Crystal record: Zr4SeS (P-6m2)

This crystal was modelled from Hf4SeS (P-6m2) by replacing Hf by Zr.

How was it computed?
We optimised the atoms and lattice with plane-wave r2SCAN in our DFT code, keeping the symmetry. For comparison we relaxed it with PBEsol (our DFT code).

Computing times, on virtual CPUs of a shared AMD EPYC server
Method | k-points | One run
r2SCAN (our DFT code) | 13×13×3 | 43 s on 1 CPU
PBEsol (our DFT code) | 13×13×3 | 32 s on 1 CPU
revTPSS (VASP) | 13×13×3 | not given
HSE06 (our DFT code) | 11×11×3 | 88 s on 6 CPUs
HSE03 (our DFT code) | 11×11×3 | 60 s on 6 CPUs
One run is the wall time to compute the 6-atom cell from scratch, at fixed geometry with those k-points, plus any analysis of its bands, orbitals and charges, which differs between methods.

The formation energy's elemental references include the S8 molecule. The plasma energy is the unscreened one, from the bands' slopes on the Fermi surface, which was sampled on a fine grid of its own, and not on the k-mesh. It is not the plasmon's energy, which is shifted by transitions between bands. Among metals that have been measured, Drude fits to optical data mostly come within 10% of such values for simple and noble metals. They are up to about 40% lower for transition metals and their compounds, and lower still for strongly correlated ones. The mean over directions is a root mean square. The resistivity is only the part that phonons cause in a perfect, ordered crystal, by the Boltzmann equation with harmonic phonons and no thermal expansion. In tests, half of 74 compounds measured 1.1 to 2 times r2SCAN's value, or 1.2 to 2.1 times PBEsol's, in part from their defects. A quarter measured more, carbides often several times as much, and a few about a third less than was computed. The mean over directions is the inverse of the mean conductivity, and is near a polycrystal's value.

Where are the atoms?
{"space_group": "P-6m2 (No. 187)", "abc_angstrom": [3.479, 3.479, 12.126], "angles": [90, 90, 120], "sites": [["S", "1f", 0.6667, 0.3333, 0.5], ["Se", "1e", 0.6667, 0.3333, 0], ["Zr", "2g", 0, 0, 0.1565], ["Zr", "2h", 0.3333, 0.6667, 0.3553]]}

What does the calculation predict?
Formation energy (eV/atom): r2SCAN gives −1.134, PBEsol gives −1.042
Volume per atom (Å³): r2SCAN gives 21.18, PBEsol gives 20.43
Resistivity from phonons at 300 K (mean over directions), in μΩ cm: r2SCAN gives 75.9, PBEsol gives 85.1
Drude plasma energy (mean over directions), in eV: r2SCAN gives 2.27, PBEsol gives 2.39

It has no band gap in r2SCAN, and the states at the Fermi level are mainly Zr d. It has none in HSE06 or HSE03 either.

What is known of its stability?
At 0 K, r2SCAN finds no imaginary vibration in a supercell of 192 atoms.